Relaxed structures: Cd6SSe5

Films of Cd6SSe5 were cut with (010) or (100) faces. Each has the bulk's composition, and bare surfaces. The in-plane lattice was held at the bulk's, and all atoms relaxed.

Cd6SSe5 (Cmmm), relaxed in r2SCAN:
{"group": "Cmmm", "cell": {"a": 5.65, "b": 16.944, "c": 5.65}, "sites": [["Cd", "2a", 0, 0, 0], ["Cd", "2c", 0, 0.5, 0.5], ["Cd", "4i", 0, 0.3327, 0], ["Cd", "4j", 0, 0.1606, 0.5], ["S", "2d", 0, 0, 0.5], ["Se", "2b", 0, 0.5, 0], ["Se", "4i", 0, 0.1655, 0], ["Se", "4j", 0, 0.3331, 0.5]]}

Cd6SSe5 (Cmmm), relaxed in PBEsol:
{"group": "Cmmm", "cell": {"a": 5.589, "b": 16.786, "c": 5.59}, "sites": [["Cd", "2a", 0, 0, 0], ["Cd", "2c", 0, 0.5, 0.5], ["Cd", "4i", 0, 0.3327, 0], ["Cd", "4j", 0, 0.1605, 0.5], ["S", "2d", 0, 0, 0.5], ["Se", "2b", 0, 0.5, 0], ["Se", "4i", 0, 0.1654, 0], ["Se", "4j", 0, 0.3327, 0.5]]}

The (010) surface of Cd6SSe5 (Cmmm), 16.8 Å film, relaxed in r2SCAN:
24
Lattice="5.6498 0 0 0 5.6498 0 0 0 26.9961" pbc="T T F"
Se 2.825 0 6.383
Se 0 2.825 6.361
Cd 0 0 6.564
Cd 2.825 2.825 6.704
Cd 2.825 0 9.197
Cd 0 2.825 9.162
Se 0 0 9.301
S 2.825 2.825 9.308
Se 0 2.825 12.033
Cd 2.825 2.825 12.037
Se 2.825 0 12.073
Cd 0 0 12.151
Cd 0 2.825 14.845
Se 2.825 2.825 14.923
Se 0 0 14.963
Cd 2.825 0 14.959
S 2.825 0 17.688
Se 0 2.825 17.695
Cd 0 0 17.834
Cd 2.825 2.825 17.799
Cd 2.825 0 20.292
Cd 0 2.825 20.432
Se 0 0 20.635
Se 2.825 2.825 20.613

The (010) surface of Cd6SSe5 (Cmmm), 16.8 Å film, relaxed in PBEsol:
24
Lattice="5.5903 0 0 0 5.5885 0 0 0 26.9961" pbc="T T F"
Se 2.795 0 6.442
Se 0 2.794 6.413
Cd 0 0 6.628
Cd 2.795 2.794 6.769
Cd 2.795 0 9.23
Cd 0 2.794 9.188
Se 0 0 9.351
S 2.795 2.794 9.355
Se 0 2.794 12.031
Se 2.795 0 12.084
Cd 2.795 2.794 12.054
Cd 0 0 12.172
Cd 0 2.794 14.824
Cd 2.795 0 14.942
Se 2.795 2.794 14.912
Se 0 0 14.965
S 2.795 0 17.642
Se 0 2.794 17.645
Cd 0 0 17.808
Cd 2.795 2.794 17.766
Cd 2.795 0 20.227
Cd 0 2.794 20.368
Se 0 0 20.583
Se 2.795 2.794 20.554

The (100) surface of Cd6SSe5 (Cmmm), 8.4 Å film, relaxed in r2SCAN:
36
Lattice="16.9442 0 0 0 5.6498 0 0 0 18.5933" pbc="T T F"
Se 5.694 0 6.36
Se 11.25 0 6.36
Se 2.83 2.825 6.421
Se 14.115 2.825 6.421
Se 0 0 6.457
S 8.472 2.825 6.55
Cd 2.842 0 6.557
Cd 8.472 0 6.575
Cd 14.103 0 6.557
Cd 5.756 2.825 6.578
Cd 11.189 2.825 6.578
Cd 0 2.825 6.666
Cd 0 0 9.297
Se 2.834 0 9.297
Cd 5.65 0 9.297
Se 8.472 0 9.297
Cd 11.294 0 9.297
Se 14.11 0 9.297
S 0 2.825 9.297
Cd 2.76 2.825 9.297
Se 5.621 2.825 9.297
Cd 8.472 2.825 9.297
Se 11.323 2.825 9.297
Cd 14.184 2.825 9.297
Cd 0 2.825 11.927
Cd 2.842 0 12.036
Cd 8.472 0 12.018
Cd 14.103 0 12.036
Cd 5.756 2.825 12.015
S 8.472 2.825 12.044
Cd 11.189 2.825 12.015
Se 0 0 12.136
Se 5.694 0 12.234
Se 11.25 0 12.234
Se 2.83 2.825 12.172
Se 14.115 2.825 12.172

The (100) surface of Cd6SSe5 (Cmmm), 8.4 Å film, relaxed in PBEsol:
36
Lattice="16.7862 0 0 0 5.5903 0 0 0 18.5933" pbc="T T F"
Se 5.637 0 6.403
Se 11.149 0 6.403
Se 0 0 6.484
Se 2.804 2.795 6.456
Se 13.982 2.795 6.456
Cd 2.814 0 6.576
Cd 8.393 0 6.597
Cd 13.972 0 6.576
Cd 5.701 2.795 6.598
S 8.393 2.795 6.573
Cd 11.085 2.795 6.598
Cd 0 2.795 6.689
Cd 0 0 9.297
Se 2.802 0 9.297
Cd 5.595 0 9.297
Se 8.393 0 9.297
Cd 11.192 0 9.297
Se 13.984 0 9.297
S 0 2.795 9.297
Cd 2.73 2.795 9.297
Se 5.567 2.795 9.297
Cd 8.393 2.795 9.297
Se 11.219 2.795 9.297
Cd 14.056 2.795 9.297
Cd 0 2.795 11.905
Cd 2.814 0 12.017
Cd 8.393 0 11.997
Cd 13.972 0 12.017
Cd 5.701 2.795 11.995
S 8.393 2.795 12.021
Cd 11.085 2.795 11.995
Se 0 0 12.109
Se 2.804 2.795 12.137
Se 13.982 2.795 12.137
Se 5.637 0 12.19
Se 11.149 0 12.19
